Cs2BaZnCdS4 (Cm)

Cs2BaZnCdS4 was modelled from Cs2BaZn2Se4 (C2/m) by replacing Se by S, then replacing 50% of the Zn by Cd in an ordered pattern.

HSE06: hybrid DFT (VASP), gave the structure
r2SCAN: meta-GGA DFT (VASP), relaxed for itself
PET-OMat-S: machine-learned potential, relaxed for itself
mBJ: DFT with a model potential (VASP), at the HSE06 geometry

Computing times, on virtual CPUs of a shared Intel Xeon server
Method | k-points | One run
HSE06 (VASP) | 4×2×4 | 11 min on 16 CPUs
r2SCAN (VASP) | 6×3×6 | 3.8 min on 8 CPUs
mBJ (VASP) | 6×3×6 | 7.5 min on 2 CPUs
MS-B86bl (VASP) | 6×3×6 | 13 min on 2 CPUs
B1WC (VASP) | 3×2×3 | 2.6 min on 8 CPUs
PET-OMat-S | n/a | under 1 s on 1 CPU
One run is the wall time to compute the 9-atom cell from scratch, at fixed geometry with those k-points, plus any analysis of its bands, orbitals and charges, which differs between methods. Semilocal runs correct the energies, forces and stresses of HSE06 (VASP) for a coarse k-mesh, and a single run's time leaves them out.

The formation energy's elemental references include the S8 molecule. The HSE06 k-mesh is coarse, which can put its gap about 0.05 eV off.

The crystal is monoclinic (Cm). Its primitive cell in fractional coordinates:
a, b, c = 4.31, 8.457, 8.685 Å; α, β, γ = 110.74°, 104.37°, 90°
Cd 0.3274 0.0299 0.6549
Zn 0.6722 0.964 0.3445
S 0.2031 0.1392 0.4062
S 0.7852 0.8452 0.5703
S 0.474 0.2438 0.9481
S 0.5347 0.7714 0.0694
Cs 0.1261 0.5508 0.2522
Cs 0.8745 0.4522 0.7491
Ba 0.0027 0.0036 0.0053

Property | Method and value
Band gap (eV) | HSE06 gives 3.02, r2SCAN gives 2.46, mBJ gives 3.50
Formation energy (eV/atom) | HSE06 gives −1.309, r2SCAN gives −1.414, PET-OMat-S gives −1.194
Volume per atom (Å³) | HSE06 gives 31.72, r2SCAN gives 31.40, PET-OMat-S gives 32.50
Bulk modulus (GPa) | PET-OMat-S gives 18
Harmonic-mean electron mass (m_e) | r2SCAN gives 0.318

In HSE06 the gap is direct; the valence edge is mainly S p.

At 0 K, PET-OMat-S finds no imaginary vibration in a supercell of 18 atoms. Its HSE06 energy of mixing from Cs2BaZn2S4 and Cs2BaCd2S4 in the C2/m structure is +9 meV/atom.